Monoclinic Hf2TaTiO8 from first principles

This crystal was built from Hf2ZrTiO8 (Pm; itself made from HfO2 by substitution) by replacing Zr by Ta.

Method
Structure relaxed by PBEsol in a DFT program. Relaxed separately: the machine-learned potential MACE-MPA-0.

Computing times, on virtual CPUs of a shared Intel Xeon (Granite Rapids) server
Method | k-points | One run
PBEsol | 6×9×4 | 1.8 min on 8 CPUs
HSE06 | 3×5×2 | 8.6 min on 2 CPUs
MACE-MPA-0 | n/a | under 1 s on 1 CPU
One run is the wall time to compute the 12-atom cell from scratch, at fixed geometry with those k-points, plus any analysis of its bands, orbitals and charges, which differs between methods.

PBEsol often misses the gap of magnetic compounds like this one. The density of states is a broadened average over interpolated bands, and can be 20% or more from the value at the Fermi level itself. The spins were started parallel, and another order may lie lower.

Structure
The crystal is monoclinic (Pm). Its primitive cell in POSCAR format:
Hf2TaTiO8
1.0
-5.2481 0 -0.7253
0 -3.3455 0
0.9694 0 7.5422
O Ti Ta Hf
8 1 1 2
Direct
0.3112 0.5 0.0059
0.1887 0 0.2464
0.6897 0 0.2625
0.8176 0.5 0.9998
0.3121 0.5 0.5076
0.1775 0 0.7324
0.6557 0 0.75
0.8418 0.5 0.5004
0.4839 0.5 0.7965
0.0339 0 0.4618
0.4801 0.5 0.2888
0.0078 0 0.9477

Properties
Property | PBEsol | MACE-MPA-0
Formation energy (eV/atom) | −3.167 | n/a
Spin moment per atom (μB) | 0.08 | n/a
Volume per atom (Å³) | 10.84 | 11.03
Bulk modulus (GPa) | n/a | 152
Density of states within 0.4 eV of E_F (states/eV per atom) | 0.32 | n/a

It has no band gap in PBEsol, and the states at the Fermi level are mainly Ti d and Ta d.

Stability
At 0 K, MACE-MPA-0 finds no imaginary vibration in a supercell of 48 atoms.